Relaxed structures: Sb8Se5STe6

A uniaxial stress strained Sb8Se5STe6 along [100]. Positive strain is tensile. Indices refer to the conventional cell of the ordered crystal (Cm). The atoms and the rest of the lattice relaxed, so that the only stress is the imposed one.

Sb8Se5STe6 (Cm), relaxed in r2SCAN+D3(BJ) (VASP):
{"group": "Cm", "cell": {"a": 39.811, "b": 4.139, "c": 7.176, "beta": 93.38}, "sites": [["S", "2a", 0.0881, 0.5, 0.1925], ["Sb", "2a", 0.0548, 0, 0.3472], ["Sb", "2a", 0.0572, 0.5, 0.8611], ["Sb", "2a", 0.1951, 0, 0.3967], ["Sb", "2a", 0.1962, 0.5, 0.8998], ["Sb", "2a", 0.2977, 0, 0.0979], ["Sb", "2a", 0.2991, 0.5, 0.6005], ["Sb", "2a", 0.4522, 0.5, 0.6492], ["Sb", "2a", 0.4545, 0, 0.1531], ["Se", "2a", 0.0929, 0, 0.701], ["Se", "2a", 0.1584, 0.5, 0.55], ["Se", "2a", 0.1586, 0, 0.0555], ["Se", "2a", 0.336, 0.5, 0.9431], ["Se", "2a", 0.3362, 0, 0.4455], ["Te", "2a", 0.0048, 0, 0.0009], ["Te", "2a", 0.0054, 0.5, 0.5023], ["Te", "2a", 0.2475, 0.5, 0.2483], ["Te", "2a", 0.2475, 0, 0.7491], ["Te", "2a", 0.4089, 0, 0.8045], ["Te", "2a", 0.4091, 0.5, 0.3018]]}

Sb8Se5STe6 (Cm), -1.5% uniaxial strain along [100], relaxed in r2SCAN+D3(BJ) (VASP):
{"group": "Cm", "cell": {"a": 39.201, "b": 4.152, "c": 7.2, "beta": 93.41}, "sites": [["S", "2a", 0.0889, 0.5, 0.192], ["Sb", "2a", 0.0554, 0, 0.3472], ["Sb", "2a", 0.0577, 0.5, 0.8613], ["Sb", "2a", 0.1943, 0, 0.3964], ["Sb", "2a", 0.1959, 0.5, 0.9008], ["Sb", "2a", 0.2978, 0, 0.0971], ["Sb", "2a", 0.2997, 0.5, 0.601], ["Sb", "2a", 0.452, 0.5, 0.6494], ["Sb", "2a", 0.454, 0, 0.1533], ["Se", "2a", 0.0937, 0, 0.7011], ["Se", "2a", 0.1575, 0.5, 0.5493], ["Se", "2a", 0.1578, 0, 0.0562], ["Se", "2a", 0.3367, 0.5, 0.9424], ["Se", "2a", 0.3369, 0, 0.4458], ["Te", "2a", 0.0049, 0, 0.0011], ["Te", "2a", 0.0056, 0.5, 0.502], ["Te", "2a", 0.2474, 0.5, 0.2481], ["Te", "2a", 0.2475, 0, 0.7491], ["Te", "2a", 0.4082, 0.5, 0.3021], ["Te", "2a", 0.4082, 0, 0.8044]]}

Sb8Se5STe6 (Cm), -1.5% uniaxial strain along [100], relaxed in rev-vdW-DF2 (VASP):
{"group": "Cm", "cell": {"a": 38.543, "b": 4.192, "c": 7.263, "beta": 93.49}, "sites": [["S", "2a", 0.4085, 0, 0.8058], ["Sb", "2a", 0.0478, 0.5, 0.8474], ["Sb", "2a", 0.0487, 0, 0.3503], ["Sb", "2a", 0.2, 0, 0.4001], ["Sb", "2a", 0.2004, 0.5, 0.9011], ["Sb", "2a", 0.306, 0, 0.101], ["Sb", "2a", 0.3062, 0.5, 0.603], ["Sb", "2a", 0.4418, 0, 0.1391], ["Sb", "2a", 0.4429, 0.5, 0.652], ["Se", "2a", 0.1607, 0.5, 0.5544], ["Se", "2a", 0.1607, 0, 0.0557], ["Se", "2a", 0.3447, 0.5, 0.9458], ["Se", "2a", 0.3447, 0, 0.4503], ["Se", "2a", 0.404, 0.5, 0.2996], ["Te", "2a", 0.0942, 0.5, 0.197], ["Te", "2a", 0.0944, 0, 0.698], ["Te", "2a", 0.2524, 0, 0.7519], ["Te", "2a", 0.2525, 0.5, 0.2509], ["Te", "2a", 0.4941, 0, 0.4979], ["Te", "2a", 0.4952, 0.5, 0.9987]]}

Sb8Se5STe6 (Cm), +1.5% uniaxial strain along [100], relaxed in r2SCAN+D3(BJ) (VASP):
{"group": "Cm", "cell": {"a": 40.395, "b": 4.128, "c": 7.163, "beta": 93.43}, "sites": [["S", "2a", 0.0871, 0.5, 0.1928], ["Sb", "2a", 0.054, 0, 0.3471], ["Sb", "2a", 0.0569, 0.5, 0.8612], ["Sb", "2a", 0.1949, 0, 0.3955], ["Sb", "2a", 0.1974, 0.5, 0.9007], ["Sb", "2a", 0.2966, 0, 0.0968], ["Sb", "2a", 0.2994, 0.5, 0.6018], ["Sb", "2a", 0.4524, 0.5, 0.6488], ["Sb", "2a", 0.4551, 0, 0.153], ["Se", "2a", 0.0921, 0, 0.7016], ["Se", "2a", 0.1592, 0.5, 0.5495], ["Se", "2a", 0.1596, 0, 0.0554], ["Se", "2a", 0.335, 0.5, 0.943], ["Se", "2a", 0.3355, 0, 0.4465], ["Te", "2a", 0.0048, 0, 0.0006], ["Te", "2a", 0.0052, 0.5, 0.5026], ["Te", "2a", 0.2474, 0.5, 0.2488], ["Te", "2a", 0.2476, 0, 0.7486], ["Te", "2a", 0.4098, 0, 0.8046], ["Te", "2a", 0.41, 0.5, 0.3011]]}

Sb8Se5STe6 (Cm), +1.5% uniaxial strain along [100], relaxed in rev-vdW-DF2 (VASP):
{"group": "Cm", "cell": {"a": 39.717, "b": 4.162, "c": 7.214, "beta": 93.47}, "sites": [["S", "2a", 0.4103, 0, 0.8049], ["Sb", "2a", 0.0471, 0.5, 0.8478], ["Sb", "2a", 0.0481, 0, 0.3503], ["Sb", "2a", 0.2007, 0, 0.4004], ["Sb", "2a", 0.2009, 0.5, 0.9009], ["Sb", "2a", 0.305, 0, 0.1018], ["Sb", "2a", 0.305, 0.5, 0.6029], ["Sb", "2a", 0.4427, 0, 0.1398], ["Sb", "2a", 0.4441, 0.5, 0.6515], ["Se", "2a", 0.1621, 0.5, 0.5545], ["Se", "2a", 0.1621, 0, 0.0553], ["Se", "2a", 0.343, 0.5, 0.9464], ["Se", "2a", 0.3431, 0, 0.4497], ["Se", "2a", 0.4056, 0.5, 0.2998], ["Te", "2a", 0.0928, 0.5, 0.1967], ["Te", "2a", 0.0928, 0, 0.6982], ["Te", "2a", 0.2523, 0, 0.7517], ["Te", "2a", 0.2524, 0.5, 0.2509], ["Te", "2a", 0.4946, 0, 0.4973], ["Te", "2a", 0.4954, 0.5, 0.9989]]}

Sb8Se5STe6 (Cm), +3% uniaxial strain along [100], relaxed in r2SCAN+D3(BJ) (VASP):
{"group": "Cm", "cell": {"a": 40.992, "b": 4.119, "c": 7.155, "beta": 93.46}, "sites": [["S", "2a", 0.0861, 0.5, 0.1926], ["Sb", "2a", 0.053, 0, 0.3453], ["Sb", "2a", 0.0567, 0.5, 0.8604], ["Sb", "2a", 0.1947, 0, 0.3949], ["Sb", "2a", 0.1987, 0.5, 0.9025], ["Sb", "2a", 0.2954, 0, 0.0959], ["Sb", "2a", 0.2999, 0.5, 0.6034], ["Sb", "2a", 0.4523, 0.5, 0.6476], ["Sb", "2a", 0.4559, 0, 0.1525], ["Se", "2a", 0.0913, 0, 0.7022], ["Se", "2a", 0.1599, 0.5, 0.5498], ["Se", "2a", 0.1606, 0, 0.0556], ["Se", "2a", 0.3341, 0.5, 0.9437], ["Se", "2a", 0.3349, 0, 0.448], ["Te", "2a", 0.0048, 0, 0.9997], ["Te", "2a", 0.005, 0.5, 0.5024], ["Te", "2a", 0.2473, 0.5, 0.2503], ["Te", "2a", 0.2478, 0, 0.7485], ["Te", "2a", 0.4105, 0, 0.8048], ["Te", "2a", 0.411, 0.5, 0.2999]]}

Sb8Se5STe6 (Cm), +3% uniaxial strain along [100], relaxed in rev-vdW-DF2 (VASP):
{"group": "Cm", "cell": {"a": 40.304, "b": 4.15, "c": 7.196, "beta": 93.5}, "sites": [["S", "2a", 0.4113, 0, 0.8049], ["Sb", "2a", 0.0466, 0.5, 0.8486], ["Sb", "2a", 0.0478, 0, 0.3511], ["Sb", "2a", 0.201, 0, 0.3996], ["Sb", "2a", 0.2012, 0.5, 0.9], ["Sb", "2a", 0.3044, 0.5, 0.6026], ["Sb", "2a", 0.3045, 0, 0.1018], ["Sb", "2a", 0.4432, 0, 0.1403], ["Sb", "2a", 0.4448, 0.5, 0.6517], ["Se", "2a", 0.1629, 0.5, 0.5537], ["Se", "2a", 0.1629, 0, 0.0545], ["Se", "2a", 0.3421, 0.5, 0.9465], ["Se", "2a", 0.3421, 0, 0.4494], ["Se", "2a", 0.4065, 0.5, 0.2998], ["Te", "2a", 0.0919, 0, 0.6992], ["Te", "2a", 0.092, 0.5, 0.1974], ["Te", "2a", 0.2522, 0, 0.7513], ["Te", "2a", 0.2523, 0.5, 0.2505], ["Te", "2a", 0.4948, 0, 0.4975], ["Te", "2a", 0.4955, 0.5, 0.9995]]}

Sb8Se5STe6 (Cm), +3% uniaxial strain along [100], other dimensions held, relaxed in r2SCAN+D3(BJ) (VASP):
{"group": "Cm", "cell": {"a": 40.992, "b": 4.14, "c": 7.177, "beta": 93.5}, "sites": [["S", "2a", 0.0859, 0.5, 0.1922], ["Sb", "2a", 0.0529, 0, 0.3455], ["Sb", "2a", 0.0566, 0.5, 0.861], ["Sb", "2a", 0.1942, 0, 0.3944], ["Sb", "2a", 0.1991, 0.5, 0.9037], ["Sb", "2a", 0.295, 0, 0.0957], ["Sb", "2a", 0.3002, 0.5, 0.605], ["Sb", "2a", 0.4525, 0.5, 0.6469], ["Sb", "2a", 0.456, 0, 0.152], ["Se", "2a", 0.0911, 0, 0.7029], ["Se", "2a", 0.1599, 0.5, 0.5485], ["Se", "2a", 0.1609, 0, 0.0556], ["Se", "2a", 0.3338, 0.5, 0.944], ["Se", "2a", 0.3348, 0, 0.4495], ["Te", "2a", 0.0048, 0, 0.9997], ["Te", "2a", 0.0051, 0.5, 0.5018], ["Te", "2a", 0.2473, 0.5, 0.2502], ["Te", "2a", 0.2478, 0, 0.7488], ["Te", "2a", 0.4108, 0, 0.8037], ["Te", "2a", 0.4112, 0.5, 0.2991]]}

Sb8Se5STe6 (Cm), +3% uniaxial strain along [100], other dimensions held, relaxed in rev-vdW-DF2 (VASP):
{"group": "Cm", "cell": {"a": 40.304, "b": 4.175, "c": 7.238, "beta": 93.59}, "sites": [["S", "2a", 0.4118, 0, 0.8048], ["Sb", "2a", 0.0464, 0.5, 0.8484], ["Sb", "2a", 0.0478, 0, 0.3516], ["Sb", "2a", 0.201, 0, 0.3993], ["Sb", "2a", 0.2014, 0.5, 0.9], ["Sb", "2a", 0.3041, 0, 0.1021], ["Sb", "2a", 0.3043, 0.5, 0.6032], ["Sb", "2a", 0.4433, 0, 0.1393], ["Sb", "2a", 0.4451, 0.5, 0.6514], ["Se", "2a", 0.1632, 0.5, 0.5534], ["Se", "2a", 0.1632, 0, 0.0542], ["Se", "2a", 0.3416, 0.5, 0.9471], ["Se", "2a", 0.3417, 0, 0.4499], ["Se", "2a", 0.407, 0.5, 0.2991], ["Te", "2a", 0.0916, 0.5, 0.1976], ["Te", "2a", 0.0917, 0, 0.6997], ["Te", "2a", 0.2522, 0, 0.7513], ["Te", "2a", 0.2522, 0.5, 0.2507], ["Te", "2a", 0.4949, 0, 0.4976], ["Te", "2a", 0.4956, 0.5, 0.9993]]}
